Computed properties of Mg4Te3SO16 (P-43m)

Mg4Te3SO16 was built from MgSO4 (F-43m) by replacing 75% of the S by Te in an ordered pattern.

How was it computed?
We optimised the atoms and lattice with plane-wave r2SCAN in VASP, keeping the symmetry. We then ran the hybrid HSE06 (VASP) on the result. For comparison we relaxed it with PBEsol (VASP).

Computing times, on virtual CPUs of a shared AMD EPYC server
Method | k-points | One run
r2SCAN (VASP) | 3×3×3 | 5.7 min on 2 CPUs
PBEsol (VASP) | 3×3×3 | 4.5 min on 1 CPU
SCAN0 (VASP) | 2×2×2 | 2.9 min on 16 CPUs
HSE06 (VASP) | 2×2×2 | 3.3 min on 16 CPUs
One run is the wall time to compute the 24-atom cell from scratch, at fixed geometry with those k-points, plus any analysis of its bands, orbitals and charges, which differs between methods.

A machine-learned potential finds that this structure, once disturbed, distorts and gains at least 31 meV per atom. Spin-orbit coupling is left out of the properties listed below, though the crystal holds Te. The formation energy's elemental references include the S8 molecule. Optical values are for the mean permittivity over polarisations, from direct transitions, broadened by 0.1 eV or more, and lack excitons, local fields and phonons. They have a k-mesh of their own (4×4×4), which can leave them a few per cent off. For HSE06 they come from the transitions of r2SCAN, all moved by the difference between the direct gaps, which can jump by a few tenths of an eV where that gap changes its k-point or its bands. The onset of absorption is not the band gap. In tests on known crystals, it was typically 23% too low in PBEsol and 8% too low in r2SCAN, but 9% too high with the hybrid HSE06.

Where are the atoms?
data_Mg4Te3SO16
_symmetry_space_group_name_H-M 'P-43m'
_symmetry_Int_Tables_number 215
_cell_length_a 8.367
_cell_length_b 8.367
_cell_length_c 8.367
_cell_angle_alpha 90
_cell_angle_beta 90
_cell_angle_gamma 90
loop_
_atom_site_label
_atom_site_fract_x
_atom_site_fract_y
_atom_site_fract_z
O1 0.1259 0.1259 0.6193
O2 0.3988 0.3988 0.6012
Mg1 0.2648 0.2648 0.7352
Te1 0 0 0.5
S1 0.5 0.5 0.5

What does the calculation predict?
Property | Method and value
Band gap (eV) | r2SCAN gives 3.63, HSE06 gives 4.82, PBEsol gives 2.75
Formation energy (eV/atom) | r2SCAN gives −1.684, PBEsol gives −1.570
Volume per atom (Å³) | r2SCAN gives 24.40, PBEsol gives 24.74
Onset of strong absorption (10 per μm), in eV | r2SCAN gives 4.77, HSE06 gives 5.90, PBEsol gives 3.89

In r2SCAN the gap is nearly direct in this ordered cell; the valence edge is mainly O p; the conduction edge is mainly O p and Te s.

What is known of its stability?
At 0 K, the machine-learned potential SevenNet-l3i5 finds it unstable, with imaginary vibration at the zone centre (down to 109i cm⁻¹).